Relaxed structures: TaNb14Mo

One point defect at a time was put into TaNb14Mo: Nb vacancy (site 3 of 5); Nb vacancy (site 5 of 5); N interstitial. The perfect cell has 32 atoms. Its lattice was held, and the atoms relaxed.

TaNb14Mo (P4/mmm), relaxed in r2SCAN:
{"group": "P4/mmm", "cell": {"a": 6.583, "c": 6.578}, "sites": [["Mo", "1c", 0.5, 0.5, 0], ["Nb", "1b", 0, 0, 0.5], ["Nb", "1d", 0.5, 0.5, 0.5], ["Nb", "2e", 0, 0.5, 0.5], ["Nb", "2f", 0, 0.5, 0], ["Nb", "8r", 0.2529, 0.2529, 0.2475], ["Ta", "1a", 0, 0, 0]]}

TaNb14Mo (P4/mmm), relaxed in PBEsol:
{"group": "P4/mmm", "cell": {"a": 6.524, "c": 6.518}, "sites": [["Mo", "1c", 0.5, 0.5, 0], ["Nb", "1b", 0, 0, 0.5], ["Nb", "1d", 0.5, 0.5, 0.5], ["Nb", "2e", 0, 0.5, 0.5], ["Nb", "2f", 0, 0.5, 0], ["Nb", "8r", 0.2526, 0.2526, 0.2478], ["Ta", "1a", 0, 0, 0]]}

A neutral Nb vacancy (site 3 of 5) in TaNb14Mo (P4/mmm), 32-atom cell, relaxed in r2SCAN:
{"group": "Fmmm", "cell": {"a": 13.156, "b": 13.166, "c": 13.166}, "sites": [["Mo", "8e", 0.25, 0.25, 0], ["Nb", "4b", 0, 0, 0.5], ["Nb", "8c", 0, 0.25, 0.25], ["Nb", "8f", 0.25, 0.25, 0.25], ["Nb", "8g", 0.2443, 0, 0.5], ["Nb", "8h", 0, 0.2456, 0.5], ["Nb", "8i", 0, 0, 0.2575], ["Nb", "32p", 0.1207, 0.1201, 0.1189], ["Nb", "32p", 0.129, 0.1297, 0.3743], ["Ta", "8d", 0.25, 0, 0.25]]}

A neutral Nb vacancy (site 3 of 5) in TaNb14Mo (P4/mmm), 32-atom cell, relaxed in PBEsol:
{"group": "Fmmm", "cell": {"a": 13.037, "b": 13.047, "c": 13.047}, "sites": [["Mo", "8e", 0.25, 0.25, 0], ["Nb", "4b", 0, 0, 0.5], ["Nb", "8c", 0, 0.25, 0.25], ["Nb", "8f", 0.25, 0.25, 0.25], ["Nb", "8g", 0.2447, 0, 0.5], ["Nb", "8h", 0, 0.2457, 0.5], ["Nb", "8i", 0, 0, 0.2568], ["Nb", "32p", 0.1209, 0.1206, 0.1192], ["Nb", "32p", 0.1287, 0.1293, 0.3742], ["Ta", "8d", 0.25, 0, 0.25]]}

A neutral Nb vacancy (site 5 of 5) in TaNb14Mo (P4/mmm), 32-atom cell, relaxed in r2SCAN:
31
Lattice="6.5832 0 6.5782 0 6.5832 6.5782 0 -6.5832 6.5782" pbc="T T T"
Nb 0.083 0.083 3.206
Nb 1.661 -1.654 4.938
Nb 1.66 1.66 5.038
Nb 3.331 -0.033 6.539
Mo 3.282 -3.301 6.59
Ta 0.078 -6.505 6.664
Nb 0.109 -3.392 6.675
Nb 1.672 -1.611 8.201
Nb 4.934 -1.649 8.214
Nb 1.65 1.65 8.216
Nb 4.827 1.655 8.212
Nb 1.655 4.827 8.212
Nb 3.208 -6.508 9.792
Nb 0.076 -3.375 9.792
Nb 3.196 -3.387 9.759
Nb 6.54 -3.262 9.912
Nb 3.321 -0.044 9.912
Nb 3.33 3.33 9.9
Nb 4.916 -4.904 11.538
Nb 1.68 -1.667 11.538
Nb 4.906 -1.678 11.532
Nb 1.669 1.669 11.47
Nb 4.93 1.661 11.516
Nb 4.947 4.947 11.514
Mo 3.311 -3.273 13.137
Ta 6.538 -0.045 13.125
Nb 6.55 3.331 13.117
Nb 3.191 0.109 13.253
Nb 4.908 -1.675 14.768
Nb 4.973 1.672 14.779
Nb 6.538 -0.046 16.488

A neutral Nb vacancy (site 5 of 5) in TaNb14Mo (P4/mmm), 32-atom cell, relaxed in PBEsol:
31
Lattice="6.5236 0 6.5183 0 6.5236 6.5183 0 -6.5236 6.5183" pbc="T T T"
Nb 0.076 0.076 3.184
Nb 1.644 -1.641 4.894
Nb 1.646 1.646 4.979
Mo 3.254 -3.27 6.528
Nb 3.295 -0.029 6.484
Ta 0.072 -6.452 6.598
Nb 0.097 -3.35 6.605
Nb 1.654 -1.599 8.13
Nb 4.887 -1.637 8.141
Nb 1.633 1.633 8.142
Nb 4.792 1.643 8.137
Nb 1.643 4.792 8.137
Nb 3.186 -6.456 9.709
Nb 0.067 -3.337 9.709
Nb 3.178 -3.345 9.683
Nb 6.483 -3.234 9.818
Nb 3.29 -0.04 9.818
Nb 3.294 3.294 9.805
Nb 4.876 -4.863 11.428
Nb 4.867 -1.657 11.423
Nb 1.661 -1.648 11.428
Nb 4.883 1.644 11.412
Nb 1.651 1.651 11.368
Nb 4.896 4.896 11.413
Mo 3.281 -3.242 13.016
Ta 6.483 -0.041 13.006
Nb 6.494 3.295 13.002
Nb 3.174 0.097 13.123
Nb 4.869 -1.655 14.639
Nb 4.925 1.654 14.648
Nb 6.48 -0.044 16.337

A neutral N interstitial in TaNb14Mo (P4/mmm), 32-atom cell, relaxed in r2SCAN:
{"group": "I4mm", "cell": {"a": 9.31, "c": 13.156}, "sites": [["Mo", "4b", 0, 0.5, 0.0021], ["N", "2a", 0, 0, 0.8771], ["Nb", "2a", 0, 0, 0.2609], ["Nb", "2a", 0, 0, 0.7218], ["Nb", "4b", 0, 0.5, 0.2518], ["Nb", "8c", 0.2486, 0.2486, 0.7516], ["Nb", "8c", 0.2488, 0.2488, 0.0018], ["Nb", "8d", 0, 0.239, 0.8781], ["Nb", "8d", 0, 0.2569, 0.6194], ["Nb", "8d", 0, 0.2573, 0.1315], ["Nb", "8d", 0, 0.2611, 0.3776], ["Ta", "2a", 0, 0, 0.0309], ["Ta", "2a", 0, 0, 0.4924]]}

A neutral N interstitial in TaNb14Mo (P4/mmm), 32-atom cell, relaxed in PBEsol:
{"group": "I4mm", "cell": {"a": 9.226, "c": 13.037}, "sites": [["Mo", "4b", 0, 0.5, 0.0021], ["N", "2a", 0, 0, 0.8767], ["Nb", "2a", 0, 0, 0.261], ["Nb", "2a", 0, 0, 0.7216], ["Nb", "4b", 0, 0.5, 0.2518], ["Nb", "8c", 0.2488, 0.2488, 0.7516], ["Nb", "8c", 0.2489, 0.2489, 0.0018], ["Nb", "8d", 0, 0.2393, 0.8779], ["Nb", "8d", 0, 0.2568, 0.62], ["Nb", "8d", 0, 0.257, 0.1313], ["Nb", "8d", 0, 0.2603, 0.3775], ["Ta", "2a", 0, 0, 0.031], ["Ta", "2a", 0, 0, 0.4925]]}
